Relaxed structures: YCr6Ge6

Films of YCr6Ge6 with (10-11) faces were cut to different thicknesses. Each has the bulk's composition, and bare surfaces. The in-plane lattice was held at the bulk's, and all atoms relaxed.

YCr6Ge6 (P6/mmm), relaxed in r2SCAN:
{"group": "P6/mmm", "cell": {"a": 5.072, "c": 8.26}, "sites": [["Cr", "6i", 0, 0.5, 0.2504], ["Ge", "2c", "1/3", "2/3", 0], ["Ge", "2d", "1/3", "2/3", 0.5], ["Ge", "2e", 0, 0, 0.3468], ["Y", "1a", 0, 0, 0]]}

The (10-11) surface of YCr6Ge6 (P6/mmm), 3.9 Å film, relaxed in r2SCAN:
13
Lattice="5.0721 0 0 -2.5361 9.3552 0 0 0 15.668" pbc="T T F"
Ge 2.536 3.847 5.457
Cr 0 3.442 6.139
Ge 0 0.987 6.876
Cr -1.235 4.677 7.331
Cr 1.235 4.677 7.331
Y 2.536 2.056 7.834
Ge 0 6.739 7.809
Ge 2.536 6.728 7.859
Cr -1.301 8.79 8.337
Cr 1.301 8.79 8.337
Ge 0 3.125 8.792
Cr 0 0.67 9.529
Ge 2.536 0.265 10.211

The (10-11) surface of YCr6Ge6 (P6/mmm), 3.9 Å film, relaxed in PBEsol:
13
Lattice="5.0403 0 0 -2.5201 9.3108 0 0 0 15.668" pbc="T T F"
Ge 2.52 3.833 5.476
Cr 0 3.441 6.172
Ge 0 1.003 6.861
Cr -1.248 4.647 7.372
Cr 1.248 4.647 7.372
Y 2.52 2.046 7.834
Ge 2.52 6.724 7.802
Ge 0 6.68 7.866
Cr -1.272 8.756 8.296
Cr 1.272 8.756 8.296
Ge 0 3.089 8.807
Cr 0 0.651 9.496
Ge 2.52 0.259 10.192

The (10-11) surface of YCr6Ge6 (P6/mmm), 7.7 Å film, spin-polarized, relaxed in r2SCAN (doubtful):
26
Lattice="5.0721 0 0 -2.5361 9.3552 0 0 0 19.5236" pbc="T T F"
Ge 0 1.253 6.24
Cr 0 3.764 6.617
Ge 2.536 4.578 6.58
Cr -1.253 8.557 6.858
Cr 1.253 8.557 6.858
Ge 0 6.292 7.085
Y 2.536 1.966 7.661
Ge 2.536 6.954 8.334
Cr 0 0.183 8.763
Cr -1.254 4.871 8.771
Cr 1.254 4.871 8.771
Ge 0 2.747 9.139
Ge 0 8.938 9.27
Ge 0 6.586 10.253
Ge 2.536 3.421 10.384
Cr 1.282 1.297 10.753
Cr 3.79 1.297 10.753
Cr 2.536 5.985 10.76
Ge 2.536 8.569 11.19
Y 0 4.202 11.863
Ge 0 9.232 12.438
Cr -1.253 6.966 12.666
Cr 1.253 6.966 12.666
Ge 0 1.59 12.943
Cr 2.536 2.404 12.907
Ge 2.536 4.915 13.284

The (10-11) surface of YCr6Ge6 (P6/mmm), 7.7 Å film, spin-polarized, relaxed in PBEsol (doubtful):
26
Lattice="5.0403 0 0 -2.5201 9.3108 0 0 0 19.5236" pbc="T T F"
Ge 0 1.364 6.438
Ge 2.52 4.523 6.536
Cr 0 3.975 6.94
Ge 0 6.409 7.003
Cr -1.174 8.683 7.064
Cr 1.174 8.683 7.064
Y 2.52 1.989 7.767
Ge 2.52 6.956 8.32
Cr -1.228 4.848 8.714
Cr 1.228 4.848 8.714
Cr 0 0.165 8.776
Ge 0 2.671 9.138
Ge 0 8.892 9.318
Ge 0 6.558 10.205
Ge 2.52 3.468 10.386
Cr 2.52 5.973 10.748
Cr 1.292 1.291 10.81
Cr 3.748 1.291 10.81
Ge 2.52 8.493 11.203
Y 0 4.15 11.757
Cr -1.174 6.767 12.46
Cr 1.174 6.767 12.46
Ge 0 9.04 12.521
Cr 2.52 2.163 12.583
Ge 0 1.616 12.987
Ge 2.52 4.775 13.086

The (10-11) surface of YCr6Ge6 (P6/mmm), 11.6 Å film, relaxed in r2SCAN:
39
Lattice="5.0721 0 0 -2.5361 9.3552 0 0 0 23.3793" pbc="T T F"
Ge 0 1.31 6.351
Ge 2.536 4.603 6.56
Cr 0 4.026 6.949
Ge 0 6.44 7.01
Cr -1.174 8.708 7.043
Cr 1.174 8.708 7.043
Y 2.536 1.996 7.666
Ge 2.536 6.969 8.228
Cr 0 0.162 8.703
Cr -1.237 4.891 8.765
Cr 1.237 4.891 8.765
Ge 0 2.669 9.074
Ge 0 8.911 9.277
Ge 0 6.632 10.329
Ge 2.536 3.415 10.362
Cr 2.536 5.953 10.7
Cr 1.28 1.28 10.753
Cr 3.792 1.28 10.753
Ge 2.536 8.461 11.031
Y 0 4.112 11.69
Ge 0 9.118 12.348
Cr -1.28 6.944 12.627
Cr 1.28 6.944 12.627
Cr 2.536 2.271 12.679
Ge 2.536 4.809 13.017
Ge 0 1.592 13.051
Ge 2.536 8.668 14.103
Ge 0 5.555 14.305
Cr 1.237 3.333 14.614
Cr 3.835 3.333 14.614
Cr 0 8.062 14.676
Ge 2.536 1.255 15.151
Y 2.536 6.228 15.713
Cr -1.362 8.871 16.336
Cr 1.362 8.871 16.336
Ge 0 1.784 16.369
Cr 0 4.198 16.43
Ge 2.536 3.621 16.819
Ge 0 6.914 17.028

The (10-11) surface of YCr6Ge6 (P6/mmm), 11.6 Å film, relaxed in PBEsol:
39
Lattice="5.0403 0 0 -2.5201 9.3108 0 0 0 23.3793" pbc="T T F"
Ge 0 1.353 6.394
Ge 2.52 4.57 6.598
Cr 0 3.988 6.966
Ge 0 6.411 7.047
Cr -1.168 8.682 7.065
Cr 1.168 8.682 7.065
Y 2.52 1.991 7.717
Ge 2.52 6.947 8.286
Cr 0 0.161 8.709
Cr -1.228 4.869 8.785
Cr 1.228 4.869 8.785
Ge 0 2.655 9.095
Ge 0 8.869 9.293
Ge 0 6.594 10.343
Ge 2.52 3.4 10.38
Cr 2.52 5.918 10.696
Cr 1.277 1.272 10.758
Cr 3.763 1.272 10.758
Ge 2.52 8.418 11.021
Y 0 4.092 11.69
Ge 0 9.077 12.358
Cr -1.277 6.913 12.621
Cr 1.277 6.913 12.621
Cr 2.52 2.267 12.683
Ge 0 1.591 13.037
Ge 2.52 4.785 13
Ge 2.52 8.626 14.086
Ge 0 5.53 14.284
Cr 1.228 3.316 14.594
Cr 3.813 3.316 14.594
Cr 0 8.024 14.671
Ge 2.52 1.238 15.094
Y 2.52 6.194 15.663
Ge 0 1.774 16.333
Cr -1.352 8.814 16.314
Cr 1.352 8.814 16.314
Cr 0 4.197 16.413
Ge 2.52 3.615 16.781
Ge 0 6.832 16.986
